Relaxed structures: NaInS2

In NaInS2, a fraction x of the S atoms was replaced by Se. Every composition used one cell of 8 atoms with 4 of these sites, and the atoms and the lattice relaxed.

NaInS2 (C2/m), relaxed in PBEsol (VASP):
{"group": "C2/m", "cell": {"a": 6.58, "b": 3.801, "c": 6.983, "beta": 108.3}, "sites": [["In", "2a", 0, 0, 0], ["Na", "2d", 0, 0.5, 0.5], ["S", "4i", 0.24, 0.5, 0.2198]]}

NaInS2 (C2/m), relaxed in LDA (GPAW):
{"group": "C2/m", "cell": {"a": 6.507, "b": 3.759, "c": 6.861, "beta": 108.43}, "sites": [["In", "2a", 0, 0, 0], ["Na", "2d", 0, 0.5, 0.5], ["S", "4i", 0.2409, 0.5, 0.2224]]}

Na2In2SeS3 (Cm), relaxed in LDA (GPAW):
{"group": "Cm", "cell": {"a": 13.359, "b": 3.802, "c": 6.58, "beta": 99.45}, "sites": [["In", "2a", 0.4962, 0.5, 0.0027], ["In", "2a", 0.499, 0, 0.4956], ["Na", "2a", 0.2506, 0.5, 0.2601], ["Na", "2a", 0.2554, 0, 0.7423], ["S", "2a", 0.1078, 0, 0.3682], ["S", "2a", 0.3873, 0, 0.1308], ["S", "2a", 0.3894, 0.5, 0.6285], ["Se", "2a", 0.1143, 0.5, 0.8719]]}

Na2In2Se3S (Cm), relaxed in PBEsol (VASP):
{"group": "Cm", "cell": {"a": 13.946, "b": 3.932, "c": 6.806, "beta": 99.38}, "sites": [["In", "2a", 0.4965, 0, 0.5032], ["In", "2a", 0.4987, 0.5, 0.995], ["Na", "2a", 0.2508, 0.5, 0.2605], ["Na", "2a", 0.2557, 0, 0.7416], ["S", "2a", 0.3922, 0.5, 0.6315], ["Se", "2a", 0.1089, 0, 0.3709], ["Se", "2a", 0.1111, 0.5, 0.8689], ["Se", "2a", 0.3862, 0, 0.1284]]}

Na2In2Se3S (Cm), relaxed in LDA (GPAW):
{"group": "Cm", "cell": {"a": 13.681, "b": 3.886, "c": 6.725, "beta": 99.45}, "sites": [["In", "2a", 0.4964, 0, 0.503], ["In", "2a", 0.4988, 0.5, 0.9953], ["Na", "2a", 0.2508, 0.5, 0.261], ["Na", "2a", 0.2556, 0, 0.7412], ["S", "2a", 0.3909, 0.5, 0.6312], ["Se", "2a", 0.1102, 0, 0.3713], ["Se", "2a", 0.1125, 0.5, 0.8693], ["Se", "2a", 0.3848, 0, 0.1278]]}

NaInSe2 (C2/m), relaxed in LDA (GPAW):
{"group": "C2/m", "cell": {"a": 6.794, "b": 3.927, "c": 7.196, "beta": 108.35}, "sites": [["In", "2a", 0, 0, 0], ["Na", "2d", 0, 0.5, 0.5], ["Se", "4i", 0.2414, 0.5, 0.2237]]}
